Relaxed structures: GaGeTe

Sheets with different numbers of (0001) layers were taken from layered GaGeTe, stacked as in the bulk. Indices refer to the conventional cell of the ordered crystal (R-3m). Each sheet stands free in vacuum, and its atoms and in-plane lattice relaxed.

GaGeTe (R-3m), relaxed in LDA (SIESTA):
{"group": "R-3m", "cell": {"a": 4.046, "c": 34.31}, "sites": [["Ga", "6c", 0, 0, 0.2512], ["Ge", "6c", 0, 0, 0.3218], ["Te", "6c", 0, 0, 0.1191]]}

A sheet of GaGeTe (R-3m), 1 layer, relaxed in LDA (SIESTA):
6
Lattice="4.0361 0 0 -2.018 3.4953 0 0 0 21.2426" pbc="T T F"
Te 0 0 6.534
Ga 0 2.33 7.803
Ge 0 2.33 10.22
Ge 2.018 1.165 11.022
Ga 2.018 1.165 13.44
Te 0 0 14.709

A sheet of GaGeTe (R-3m), 2 layers, relaxed in LDA (SIESTA):
12
Lattice="4.0394 0 0 -2.0197 3.4982 0 0 0 32.7702" pbc="T T F"
Te 0 0 6.572
Ga 0 2.332 7.839
Ge 0 2.332 10.257
Ge 2.02 1.166 11.057
Ga 2.02 1.166 13.476
Te 0 0 14.75
Te 2.02 1.166 18.02
Ga 0 0 19.294
Ge 0 0 21.713
Ge 0 2.332 22.513
Ga 0 2.332 24.931
Te 2.02 1.166 26.198
